Relaxed structures: V2Mn3Ru3

One point defect at a time was put into V2Mn3Ru3: Mn vacancy (next to 1 Mn, 7 Ru and 6 V); Mn vacancy (next to 3 Mn, 5 Ru and 6 V); Ru vacancy (site 2 of 3). The perfect cell has 32 atoms. Its lattice was held, and the atoms relaxed.

V2Mn3Ru3 (R3m), spin-polarized, relaxed in r2SCAN (doubtful):
{"group": "R3m", "cell": {"a": 4.241, "c": 20.766}, "sites": [["Mn", "3a", 0, 0, 0.2539], ["Mn", "3a", 0, 0, 0.7515], ["Mn", "3a", 0, 0, 0.8776], ["Ru", "3a", 0, 0, 0.1292], ["Ru", "3a", 0, 0, 0.3771], ["Ru", "3a", 0, 0, 0.6262], ["V", "3a", 0, 0, 0.0046], ["V", "3a", 0, 0, 0.4999]]}

V2Mn3Ru3 (R3m), spin-polarized, relaxed in r2SCAN+rVV10 (doubtful):
{"group": "R3m", "cell": {"a": 4.23, "c": 20.859}, "sites": [["Mn", "3a", 0, 0, 0.1226], ["Mn", "3a", 0, 0, 0.2484], ["Mn", "3a", 0, 0, 0.7461], ["Ru", "3a", 0, 0, 0.3734], ["Ru", "3a", 0, 0, 0.6231], ["Ru", "3a", 0, 0, 0.8708], ["V", "3a", 0, 0, 0.5001], ["V", "3a", 0, 0, 0.9956]]}

A neutral Mn vacancy (next to 1 Mn, 7 Ru and 6 V) in V2Mn3Ru3 (R3m), 32-atom cell, spin-polarized, relaxed in r2SCAN (doubtful):
{"group": "R3m", "cell": {"a": 8.482, "c": 20.766}, "sites": [["Mn", "3a", 0, 0, 0.1319], ["Mn", "3a", 0, 0, 0.7475], ["Mn", "9b", 0.0023, 0.5011, 0.7453], ["Mn", "9b", 0.0032, 0.5016, 0.2485], ["Mn", "9b", 0.0065, 0.5032, 0.1221], ["Ru", "3a", 0, 0, 0.368], ["Ru", "3a", 0, 0, 0.6251], ["Ru", "3a", 0, 0, 0.8722], ["Ru", "9b", 0.0002, 0.5001, 0.3739], ["Ru", "9b", 0.012, 0.506, 0.8713], ["Ru", "9b", 0.1705, 0.3409, 0.9548], ["V", "3a", 0, 0, 0.5014], ["V", "3a", 0, 0, 0.9954], ["V", "9b", 0.0035, 0.5018, 0.501], ["V", "9b", 0.0058, 0.5029, 0.9945]]}

A neutral Mn vacancy (next to 1 Mn, 7 Ru and 6 V) in V2Mn3Ru3 (R3m), 32-atom cell, spin-polarized, relaxed in PBEsol (doubtful):
{"group": "R3m", "cell": {"a": 8.295, "c": 20.302}, "sites": [["Mn", "3a", 0, 0, 0.1213], ["Mn", "3a", 0, 0, 0.7502], ["Mn", "9b", 0.0022, 0.5011, 0.2441], ["Mn", "9b", 0.1674, 0.3347, 0.084], ["Mn", "9b", 0.1682, 0.3365, 0.4539], ["Ru", "3a", 0, 0, 0.3713], ["Ru", "3a", 0, 0, 0.6245], ["Ru", "3a", 0, 0, 0.8719], ["Ru", "9b", 0.001, 0.5005, 0.3729], ["Ru", "9b", 0.0105, 0.5053, 0.8733], ["Ru", "9b", 0.169, 0.3381, 0.9561], ["V", "3a", 0, 0, 0.4965], ["V", "3a", 0, 0, 0.999], ["V", "9b", 0.0047, 0.5023, 0.9992], ["V", "9b", 0.1684, 0.3368, 0.83]]}

A neutral Mn vacancy (next to 1 Mn, 7 Ru and 6 V) in V2Mn3Ru3 (R3m), 32-atom cell, spin-polarized, relaxed in r2SCAN+rVV10 (doubtful):
{"group": "R3m", "cell": {"a": 8.461, "c": 20.859}, "sites": [["Mn", "3a", 0, 0, 0.2525], ["Mn", "3a", 0, 0, 0.8684], ["Mn", "9b", 0.1679, 0.3357, 0.588], ["Mn", "9b", 0.1683, 0.3365, 0.0849], ["Mn", "9b", 0.1699, 0.3397, 0.2111], ["Ru", "3a", 0, 0, 0.128], ["Ru", "3a", 0, 0, 0.3747], ["Ru", "3a", 0, 0, 0.6319], ["Ru", "9b", 0.0076, 0.5038, 0.3785], ["Ru", "9b", 0.1669, 0.3338, 0.9597], ["Ru", "9b", 0.1728, 0.3456, 0.462], ["V", "3a", 0, 0, 0.0048], ["V", "3a", 0, 0, 0.4984], ["V", "9b", 0.1683, 0.3367, 0.8324], ["V", "9b", 0.1696, 0.3392, 0.3387]]}

A neutral Mn vacancy (next to 3 Mn, 5 Ru and 6 V) in V2Mn3Ru3 (R3m), 32-atom cell, spin-polarized, relaxed in r2SCAN (doubtful):
{"group": "R3m", "cell": {"a": 8.482, "c": 20.766}, "sites": [["Mn", "3a", 0, 0, 0.1199], ["Mn", "3a", 0, 0, 0.2478], ["Mn", "9b", 0.0012, 0.5006, 0.2472], ["Mn", "9b", 0.1707, 0.3414, 0.0808], ["Mn", "9b", 0.1861, 0.3721, 0.4515], ["Ru", "3a", 0, 0, 0.3736], ["Ru", "3a", 0, 0, 0.6275], ["Ru", "3a", 0, 0, 0.8701], ["Ru", "9b", 0.0019, 0.5009, 0.3753], ["Ru", "9b", 0.167, 0.334, 0.957], ["Ru", "9b", 0.1675, 0.3349, 0.2047], ["V", "3a", 0, 0, 0.5003], ["V", "3a", 0, 0, 0.9937], ["V", "9b", 0.1687, 0.3373, 0.3274], ["V", "9b", 0.17, 0.34, 0.8351]]}

A neutral Mn vacancy (next to 3 Mn, 5 Ru and 6 V) in V2Mn3Ru3 (R3m), 32-atom cell, spin-polarized, relaxed in PBEsol (doubtful):
{"group": "R3m", "cell": {"a": 8.295, "c": 20.302}, "sites": [["Mn", "3a", 0, 0, 0.1221], ["Mn", "3a", 0, 0, 0.2444], ["Mn", "9b", 0.0014, 0.5007, 0.7497], ["Mn", "9b", 0.0018, 0.5009, 0.1212], ["Mn", "9b", 0.1679, 0.3357, 0.578], ["Ru", "3a", 0, 0, 0.3728], ["Ru", "3a", 0, 0, 0.6251], ["Ru", "3a", 0, 0, 0.8672], ["Ru", "9b", 0.0016, 0.5008, 0.8727], ["Ru", "9b", 0.0069, 0.5034, 0.374], ["Ru", "9b", 0.168, 0.336, 0.9566], ["V", "3a", 0, 0, 0.4968], ["V", "3a", 0, 0, 0.9991], ["V", "9b", 0.0043, 0.5021, 0.4943], ["V", "9b", 0.169, 0.338, 0.3343]]}

A neutral Mn vacancy (next to 3 Mn, 5 Ru and 6 V) in V2Mn3Ru3 (R3m), 32-atom cell, spin-polarized, relaxed in r2SCAN+rVV10 (doubtful):
{"group": "R3m", "cell": {"a": 8.461, "c": 20.859}, "sites": [["Mn", "3a", 0, 0, 0.7521], ["Mn", "3a", 0, 0, 0.8798], ["Mn", "9b", 0.0079, 0.5039, 0.2525], ["Mn", "9b", 0.0394, 0.5197, 0.8819], ["Mn", "9b", 0.1673, 0.3345, 0.0861], ["Ru", "3a", 0, 0, 0.1296], ["Ru", "3a", 0, 0, 0.3727], ["Ru", "3a", 0, 0, 0.6267], ["Ru", "9b", 0.0007, 0.5004, 0.3762], ["Ru", "9b", 0.0016, 0.5008, 0.1288], ["Ru", "9b", 0.1676, 0.3353, 0.9582], ["V", "3a", 0, 0, 0.0058], ["V", "3a", 0, 0, 0.5], ["V", "9b", 0.0039, 0.5019, 0.0059], ["V", "9b", 0.0069, 0.5034, 0.4982]]}

A neutral Ru vacancy (site 2 of 3) in V2Mn3Ru3 (R3m), 32-atom cell, spin-polarized, relaxed in r2SCAN (doubtful):
{"group": "R3m", "cell": {"a": 8.482, "c": 20.766}, "sites": [["Mn", "3a", 0, 0, 0.2307], ["Mn", "3a", 0, 0, 0.6222], ["Mn", "3a", 0, 0, 0.7491], ["Mn", "9b", 0.0234, 0.5117, 0.7519], ["Mn", "9b", 0.1687, 0.3375, 0.5796], ["Mn", "9b", 0.171, 0.342, 0.9566], ["Ru", "3a", 0, 0, 0.3692], ["Ru", "3a", 0, 0, 0.8736], ["Ru", "9b", 0.0032, 0.5016, 0.3697], ["Ru", "9b", 0.0038, 0.5019, 0.1224], ["Ru", "9b", 0.1702, 0.3404, 0.2088], ["V", "3a", 0, 0, 0.0012], ["V", "3a", 0, 0, 0.4934], ["V", "9b", 0.0017, 0.5008, 0.4956], ["V", "9b", 0.0025, 0.5012, 0.0011]]}

A neutral Ru vacancy (site 2 of 3) in V2Mn3Ru3 (R3m), 32-atom cell, spin-polarized, relaxed in PBEsol (doubtful):
{"group": "R3m", "cell": {"a": 8.295, "c": 20.302}, "sites": [["Mn", "3a", 0, 0, 0.1208], ["Mn", "3a", 0, 0, 0.2444], ["Mn", "3a", 0, 0, 0.7442], ["Mn", "9b", 0.0207, 0.5104, 0.2482], ["Mn", "9b", 0.1671, 0.3343, 0.4546], ["Mn", "9b", 0.1677, 0.3355, 0.0831], ["Ru", "3a", 0, 0, 0.3716], ["Ru", "3a", 0, 0, 0.8721], ["Ru", "9b", 0.0005, 0.5002, 0.6229], ["Ru", "9b", 0.0043, 0.5022, 0.8711], ["Ru", "9b", 0.1691, 0.3381, 0.7074], ["V", "3a", 0, 0, 0.498], ["V", "3a", 0, 0, 0.997], ["V", "9b", 0.0081, 0.504, 0.4964], ["V", "9b", 0.1729, 0.3459, 0.3326]]}

A neutral Ru vacancy (site 2 of 3) in V2Mn3Ru3 (R3m), 32-atom cell, spin-polarized, relaxed in r2SCAN+rVV10 (doubtful):
{"group": "R3m", "cell": {"a": 8.461, "c": 20.859}, "sites": [["Mn", "3a", 0, 0, 0.2685], ["Mn", "3a", 0, 0, 0.7509], ["Mn", "3a", 0, 0, 0.8777], ["Mn", "9b", 0.0041, 0.502, 0.2538], ["Mn", "9b", 0.0085, 0.5042, 0.8766], ["Mn", "9b", 0.1783, 0.3566, 0.0814], ["Ru", "3a", 0, 0, 0.1305], ["Ru", "3a", 0, 0, 0.6268], ["Ru", "9b", 0.0067, 0.5034, 0.6249], ["Ru", "9b", 0.1683, 0.3366, 0.4638], ["Ru", "9b", 0.1685, 0.337, 0.7109], ["V", "3a", 0, 0, 0.0063], ["V", "3a", 0, 0, 0.499], ["V", "9b", 0.1671, 0.3342, 0.3377], ["V", "9b", 0.1679, 0.3358, 0.8321]]}
